Relaxed structures: Cd6S5Se

In Cd6S5Se, one Se atom in 4 was replaced by P, Br or Te. All runs used one cell of 48 atoms, in which the atoms and the lattice relaxed.

Cd6S5Se (P2/m), relaxed in r2SCAN:
{"group": "P2/m", "cell": {"a": 6.729, "b": 3.885, "c": 9.515, "beta": 90.02}, "sites": [["Cd", "1a", 0, 0, 0], ["Cd", "1e", 0.5, 0.5, 0], ["Cd", "2m", 0.3272, 0, 0.6726], ["Cd", "2n", 0.1609, 0.5, 0.3312], ["S", "1c", 0, 0, 0.5], ["S", "2m", 0.3311, 0, 0.1624], ["S", "2n", 0.165, 0.5, 0.8336], ["Se", "1h", 0.5, 0.5, 0.5]]}

Cd6S5Se (P2/m), relaxed in PBEsol:
{"group": "P2/m", "cell": {"a": 6.66, "b": 3.843, "c": 9.42, "beta": 90.05}, "sites": [["Cd", "1a", 0, 0, 0], ["Cd", "1e", 0.5, 0.5, 0], ["Cd", "2m", 0.3269, 0, 0.6731], ["Cd", "2n", 0.1606, 0.5, 0.3311], ["S", "1c", 0, 0, 0.5], ["S", "2m", 0.3309, 0, 0.1623], ["S", "2n", 0.165, 0.5, 0.8338], ["Se", "1h", 0.5, 0.5, 0.5]]}

Cd6S5Se (P2/m), relaxed in r2SCAN+D4:
{"group": "P2/m", "cell": {"a": 6.702, "b": 3.868, "c": 9.475, "beta": 90.02}, "sites": [["Cd", "1a", 0, 0, 0], ["Cd", "1e", 0.5, 0.5, 0], ["Cd", "2m", 0.3274, 0, 0.6727], ["Cd", "2n", 0.161, 0.5, 0.3312], ["S", "1c", 0, 0, 0.5], ["S", "2m", 0.3313, 0, 0.1627], ["S", "2n", 0.165, 0.5, 0.834], ["Se", "1h", 0.5, 0.5, 0.5]]}

Cd6S5Se (P2/m), relaxed in HISS:
{"group": "P2/m", "cell": {"a": 6.705, "b": 3.87, "c": 9.481, "beta": 90.02}, "sites": [["Cd", "1a", 0, 0, 0], ["Cd", "1e", 0.5, 0.5, 0], ["Cd", "2m", 0.3272, 0, 0.6726], ["Cd", "2n", 0.1609, 0.5, 0.3313], ["S", "1c", 0, 0, 0.5], ["S", "2m", 0.331, 0, 0.1622], ["S", "2n", 0.1649, 0.5, 0.8334], ["Se", "1h", 0.5, 0.5, 0.5]]}

Cd6S5Se (P2/m), relaxed in HSE06:
{"group": "P2/m", "cell": {"a": 6.73, "b": 3.884, "c": 9.515, "beta": 90.02}, "sites": [["Cd", "1a", 0, 0, 0], ["Cd", "1e", 0.5, 0.5, 0], ["Cd", "2m", 0.3271, 0, 0.6726], ["Cd", "2n", 0.1608, 0.5, 0.3313], ["S", "1c", 0, 0, 0.5], ["S", "2m", 0.3309, 0, 0.1622], ["S", "2n", 0.1649, 0.5, 0.8334], ["Se", "1h", 0.5, 0.5, 0.5]]}

P substituting for Se in Cd6S5Se (P2/m), 1 in 4, relaxed in r2SCAN:
{"group": "C2/m", "cell": {"a": 13.459, "b": 15.447, "c": 11.659, "beta": 125.22}, "sites": [["Cd", "4e", 0.25, 0.25, 0], ["Cd", "4g", 0, 0.1253, 0], ["Cd", "4g", 0, 0.3743, 0], ["Cd", "4i", 0.2443, 0, 0.6626], ["Cd", "4i", 0.2458, 0, 0.3309], ["Cd", "4i", 0.2471, 0.5, 0.9982], ["Cd", "8j", 0.0002, 0.3752, 0.3259], ["Cd", "8j", 0.0003, 0.1205, 0.3319], ["Cd", "8j", 0.2452, 0.25, 0.3308], ["P", "2c", 0, 0, 0.5], ["S", "4i", 0.0004, 0, 0.8362], ["S", "4i", 0.0053, 0.5, 0.1697], ["S", "8j", 0.0008, 0.2467, 0.1687], ["S", "8j", 0.2429, 0.3738, 0.1585], ["S", "8j", 0.2478, 0.3743, 0.4997], ["S", "8j", 0.249, 0.1245, 0.1641], ["Se", "2d", 0, 0.5, 0.5], ["Se", "4h", 0, 0.249, 0.5]]}

P substituting for Se in Cd6S5Se (P2/m), 1 in 4, relaxed in PBEsol:
{"group": "C2/m", "cell": {"a": 13.316, "b": 15.292, "c": 11.536, "beta": 125.2}, "sites": [["Cd", "4e", 0.25, 0.25, 0], ["Cd", "4g", 0, 0.1252, 0], ["Cd", "4g", 0, 0.374, 0], ["Cd", "4i", 0.2447, 0, 0.6628], ["Cd", "4i", 0.2455, 0, 0.3309], ["Cd", "4i", 0.247, 0.5, 0.9983], ["Cd", "8j", 0, 0.3752, 0.3255], ["Cd", "8j", 0.0009, 0.1206, 0.3324], ["Cd", "8j", 0.2451, 0.25, 0.3308], ["P", "2c", 0, 0, 0.5], ["S", "4i", 0.0011, 0, 0.8363], ["S", "4i", 0.0057, 0.5, 0.1702], ["S", "8j", 0.0004, 0.246, 0.1694], ["S", "8j", 0.2415, 0.3736, 0.1577], ["S", "8j", 0.2476, 0.3743, 0.4996], ["S", "8j", 0.2483, 0.1243, 0.1638], ["Se", "2d", 0, 0.5, 0.5], ["Se", "4h", 0, 0.2495, 0.5]]}

P substituting for Se in Cd6S5Se (P2/m), 1 in 4, relaxed in r2SCAN+D4:
{"group": "C2/m", "cell": {"a": 13.411, "b": 15.378, "c": 11.609, "beta": 125.22}, "sites": [["Cd", "4e", 0.25, 0.25, 0], ["Cd", "4g", 0, 0.1252, 0], ["Cd", "4g", 0, 0.3741, 0], ["Cd", "4i", 0.2442, 0, 0.6625], ["Cd", "4i", 0.2457, 0, 0.3309], ["Cd", "4i", 0.247, 0.5, 0.9982], ["Cd", "8j", 0.0002, 0.1205, 0.3319], ["Cd", "8j", 0.0003, 0.3751, 0.3259], ["Cd", "8j", 0.2452, 0.25, 0.3308], ["P", "2c", 0, 0, 0.5], ["S", "4i", 0.0009, 0, 0.8363], ["S", "4i", 0.0048, 0.5, 0.1692], ["S", "8j", 0.0004, 0.2468, 0.1685], ["S", "8j", 0.2431, 0.3738, 0.159], ["S", "8j", 0.2479, 0.3743, 0.4999], ["S", "8j", 0.2486, 0.1245, 0.1641], ["Se", "2d", 0, 0.5, 0.5], ["Se", "4h", 0, 0.2493, 0.5]]}

P substituting for Se in Cd6S5Se (P2/m), 1 in 4, relaxed in HSE06:
{"group": "C2/m", "cell": {"a": 13.493, "b": 15.379, "c": 11.684, "beta": 125.17}, "sites": [["Cd", "4e", 0.25, 0.25, 0], ["Cd", "4g", 0, 0.1251, 0], ["Cd", "4g", 0, 0.3743, 0], ["Cd", "4i", 0.0816, 0, 0.338], ["Cd", "4i", 0.0848, 0.5, 0.3304], ["Cd", "4i", 0.2489, 0, 0.0025], ["Cd", "8j", 0.0858, 0.2497, 0.3305], ["Cd", "8j", 0.171, 0.1201, 0.67], ["Cd", "8j", 0.1749, 0.375, 0.6745], ["P", "2c", 0, 0, 0.5], ["S", "4i", 0.1636, 0.5, 0.1628], ["S", "4i", 0.1652, 0, 0.1703], ["S", "8j", 0.0839, 0.1262, 0.8424], ["S", "8j", 0.0846, 0.3754, 0.8353], ["S", "8j", 0.1684, 0.2536, 0.169], ["S", "8j", 0.2469, 0.3743, 0.5004], ["Se", "2d", 0, 0.5, 0.5], ["Se", "4h", 0, 0.2457, 0.5]]}

Br substituting for Se in Cd6S5Se (P2/m), 1 in 4, relaxed in r2SCAN:
{"group": "C2/m", "cell": {"a": 13.492, "b": 15.548, "c": 11.665, "beta": 125.19}, "sites": [["Br", "2c", 0, 0, 0.5], ["Cd", "4e", 0.25, 0.25, 0], ["Cd", "4g", 0, 0.1252, 0], ["Cd", "4g", 0, 0.377, 0], ["Cd", "4i", 0.2352, 0.5, 0.3241], ["Cd", "4i", 0.2463, 0, 0.3312], ["Cd", "4i", 0.2469, 0, 0.9983], ["Cd", "8j", 0, 0.1305, 0.6807], ["Cd", "8j", 0.0009, 0.3748, 0.6722], ["Cd", "8j", 0.2465, 0.2506, 0.3308], ["S", "4i", 0.0014, 0, 0.169], ["S", "4i", 0.0048, 0.5, 0.8376], ["S", "8j", 0.0001, 0.2539, 0.1632], ["S", "8j", 0.2451, 0.1258, 0.1617], ["S", "8j", 0.2468, 0.124, 0.4995], ["S", "8j", 0.2478, 0.1232, 0.8317], ["Se", "2d", 0, 0.5, 0.5], ["Se", "4h", 0, 0.2484, 0.5]]}

Br substituting for Se in Cd6S5Se (P2/m), 1 in 4, relaxed in PBEsol:
{"group": "C2/m", "cell": {"a": 13.351, "b": 15.388, "c": 11.545, "beta": 125.2}, "sites": [["Br", "2c", 0, 0, 0.5], ["Cd", "4e", 0.25, 0.25, 0], ["Cd", "4g", 0, 0.1253, 0], ["Cd", "4g", 0, 0.3773, 0], ["Cd", "4i", 0.2355, 0.5, 0.3243], ["Cd", "4i", 0.2462, 0, 0.3308], ["Cd", "4i", 0.2468, 0, 0.9984], ["Cd", "8j", 0.0001, 0.1303, 0.6807], ["Cd", "8j", 0.0008, 0.3748, 0.6723], ["Cd", "8j", 0.2462, 0.2505, 0.3306], ["S", "4i", 0.0011, 0, 0.1688], ["S", "4i", 0.0053, 0.5, 0.8377], ["S", "8j", 0.0004, 0.254, 0.8374], ["S", "8j", 0.2449, 0.1257, 0.1619], ["S", "8j", 0.2466, 0.124, 0.4994], ["S", "8j", 0.248, 0.1232, 0.8316], ["Se", "2d", 0, 0.5, 0.5], ["Se", "4h", 0, 0.2484, 0.5]]}

Br substituting for Se in Cd6S5Se (P2/m), 1 in 4, relaxed in r2SCAN+D4:
{"group": "C2/m", "cell": {"a": 13.439, "b": 15.482, "c": 11.615, "beta": 125.19}, "sites": [["Br", "2c", 0, 0, 0.5], ["Cd", "4e", 0.25, 0.25, 0], ["Cd", "4g", 0, 0.1254, 0], ["Cd", "4g", 0, 0.3771, 0], ["Cd", "4i", 0.2352, 0.5, 0.3241], ["Cd", "4i", 0.2463, 0, 0.3308], ["Cd", "4i", 0.2469, 0, 0.9983], ["Cd", "8j", 0, 0.1304, 0.3196], ["Cd", "8j", 0.0012, 0.3749, 0.6723], ["Cd", "8j", 0.2464, 0.2505, 0.3307], ["S", "4i", 0.0007, 0, 0.1686], ["S", "4i", 0.0053, 0.5, 0.8377], ["S", "8j", 0.0007, 0.2536, 0.8374], ["S", "8j", 0.2454, 0.1256, 0.1626], ["S", "8j", 0.2471, 0.124, 0.4996], ["S", "8j", 0.2483, 0.1233, 0.8318], ["Se", "2d", 0, 0.5, 0.5], ["Se", "4h", 0, 0.2482, 0.5]]}

Br substituting for Se in Cd6S5Se (P2/m), 1 in 4, relaxed in HSE06:
{"group": "C2/m", "cell": {"a": 13.486, "b": 15.563, "c": 11.679, "beta": 125.26}, "sites": [["Br", "2c", 0, 0, 0.5], ["Cd", "4e", 0.25, 0.25, 0], ["Cd", "4g", 0, 0.1229, 0], ["Cd", "4g", 0, 0.3748, 0], ["Cd", "4i", 0.085, 0.5, 0.3313], ["Cd", "4i", 0.089, 0, 0.324], ["Cd", "4i", 0.2485, 0.5, 0.0018], ["Cd", "8j", 0.0841, 0.2493, 0.3307], ["Cd", "8j", 0.1712, 0.3748, 0.6721], ["Cd", "8j", 0.181, 0.1307, 0.681], ["S", "4i", 0.1673, 0, 0.1625], ["S", "4i", 0.1679, 0.5, 0.1694], ["S", "8j", 0.0834, 0.3742, 0.8385], ["S", "8j", 0.0839, 0.1231, 0.8318], ["S", "8j", 0.1632, 0.2461, 0.1634], ["S", "8j", 0.2472, 0.1239, 0.5003], ["Se", "2d", 0, 0.5, 0.5], ["Se", "4h", 0, 0.2482, 0.5]]}

Te substituting for Se in Cd6S5Se (P2/m), 1 in 4, relaxed in r2SCAN:
{"group": "C2/m", "cell": {"a": 13.511, "b": 15.596, "c": 11.692, "beta": 125.26}, "sites": [["Cd", "4e", 0.25, 0.25, 0], ["Cd", "4g", 0, 0.1241, 0], ["Cd", "4g", 0, 0.3751, 0], ["Cd", "4i", 0.0851, 0.5, 0.3317], ["Cd", "4i", 0.0893, 0, 0.3264], ["Cd", "4i", 0.2493, 0.5, 0.0021], ["Cd", "8j", 0.0844, 0.249, 0.3316], ["Cd", "8j", 0.1709, 0.375, 0.6724], ["Cd", "8j", 0.1794, 0.1291, 0.6771], ["S", "4i", 0.1638, 0.5, 0.1651], ["S", "4i", 0.1673, 0, 0.1661], ["S", "8j", 0.0846, 0.1259, 0.8413], ["S", "8j", 0.0847, 0.3751, 0.8378], ["S", "8j", 0.1649, 0.25, 0.1665], ["S", "8j", 0.2473, 0.3742, 0.5005], ["Se", "2d", 0, 0.5, 0.5], ["Se", "4h", 0, 0.2503, 0.5], ["Te", "2c", 0, 0, 0.5]]}

Te substituting for Se in Cd6S5Se (P2/m), 1 in 4, relaxed in PBEsol:
{"group": "C2/m", "cell": {"a": 13.374, "b": 15.419, "c": 11.574, "beta": 125.23}, "sites": [["Cd", "4e", 0.25, 0.25, 0], ["Cd", "4g", 0, 0.1237, 0], ["Cd", "4g", 0, 0.3749, 0], ["Cd", "4i", 0.0852, 0.5, 0.3316], ["Cd", "4i", 0.0897, 0, 0.3264], ["Cd", "4i", 0.2492, 0.5, 0.0022], ["Cd", "8j", 0.0845, 0.2488, 0.3314], ["Cd", "8j", 0.1713, 0.3749, 0.673], ["Cd", "8j", 0.1802, 0.1291, 0.6778], ["S", "4i", 0.1638, 0.5, 0.1652], ["S", "4i", 0.1677, 0, 0.166], ["S", "8j", 0.0845, 0.3751, 0.8379], ["S", "8j", 0.0846, 0.1258, 0.8413], ["S", "8j", 0.1646, 0.2497, 0.1662], ["S", "8j", 0.2472, 0.3742, 0.5004], ["Se", "2d", 0, 0.5, 0.5], ["Se", "4h", 0, 0.2499, 0.5], ["Te", "2c", 0, 0, 0.5]]}

Te substituting for Se in Cd6S5Se (P2/m), 1 in 4, relaxed in r2SCAN+D4:
{"group": "C2/m", "cell": {"a": 13.454, "b": 15.529, "c": 11.643, "beta": 125.26}, "sites": [["Cd", "4e", 0.25, 0.25, 0], ["Cd", "4g", 0, 0.1241, 0], ["Cd", "4g", 0, 0.375, 0], ["Cd", "4i", 0.085, 0.5, 0.3316], ["Cd", "4i", 0.0892, 0, 0.3262], ["Cd", "4i", 0.2494, 0.5, 0.0022], ["Cd", "8j", 0.0843, 0.249, 0.3315], ["Cd", "8j", 0.171, 0.375, 0.6725], ["Cd", "8j", 0.1795, 0.1291, 0.6769], ["S", "4i", 0.1641, 0.5, 0.165], ["S", "4i", 0.1677, 0, 0.1658], ["S", "8j", 0.0842, 0.1258, 0.8409], ["S", "8j", 0.0842, 0.3751, 0.8377], ["S", "8j", 0.1651, 0.2498, 0.1662], ["S", "8j", 0.2473, 0.3742, 0.5004], ["Se", "2d", 0, 0.5, 0.5], ["Se", "4h", 0, 0.2504, 0.5], ["Te", "2c", 0, 0, 0.5]]}

Te substituting for Se in Cd6S5Se (P2/m), 1 in 4, relaxed in HISS:
{"group": "C2/m", "cell": {"a": 13.461, "b": 15.538, "c": 11.65, "beta": 125.26}, "sites": [["Cd", "4e", 0.25, 0.25, 0], ["Cd", "4g", 0, 0.1241, 0], ["Cd", "4g", 0, 0.3751, 0], ["Cd", "4i", 0.085, 0.5, 0.3317], ["Cd", "4i", 0.0894, 0, 0.3265], ["Cd", "4i", 0.2494, 0.5, 0.0023], ["Cd", "8j", 0.0843, 0.2488, 0.3316], ["Cd", "8j", 0.1708, 0.375, 0.6724], ["Cd", "8j", 0.1797, 0.1291, 0.6765], ["S", "4i", 0.1641, 0.5, 0.1653], ["S", "4i", 0.1677, 0, 0.1669], ["S", "8j", 0.0844, 0.126, 0.8419], ["S", "8j", 0.0847, 0.3752, 0.838], ["S", "8j", 0.1654, 0.2504, 0.1671], ["S", "8j", 0.2472, 0.3742, 0.5005], ["Se", "2d", 0, 0.5, 0.5], ["Se", "4h", 0, 0.2503, 0.5], ["Te", "2c", 0, 0, 0.5]]}

Te substituting for Se in Cd6S5Se (P2/m), 1 in 4, relaxed in HSE06:
{"group": "C2/m", "cell": {"a": 13.512, "b": 15.596, "c": 11.693, "beta": 125.26}, "sites": [["Cd", "4e", 0.25, 0.25, 0], ["Cd", "4g", 0, 0.1239, 0], ["Cd", "4g", 0, 0.3751, 0], ["Cd", "4i", 0.085, 0.5, 0.3317], ["Cd", "4i", 0.0895, 0, 0.3264], ["Cd", "4i", 0.2494, 0.5, 0.0024], ["Cd", "8j", 0.0844, 0.2488, 0.3315], ["Cd", "8j", 0.1708, 0.375, 0.6724], ["Cd", "8j", 0.1798, 0.1291, 0.6764], ["S", "4i", 0.1642, 0.5, 0.1655], ["S", "4i", 0.168, 0, 0.167], ["S", "8j", 0.0842, 0.1259, 0.842], ["S", "8j", 0.0847, 0.3752, 0.8382], ["S", "8j", 0.1655, 0.2503, 0.1671], ["S", "8j", 0.2471, 0.3742, 0.5005], ["Se", "2d", 0, 0.5, 0.5], ["Se", "4h", 0, 0.2502, 0.5], ["Te", "2c", 0, 0, 0.5]]}
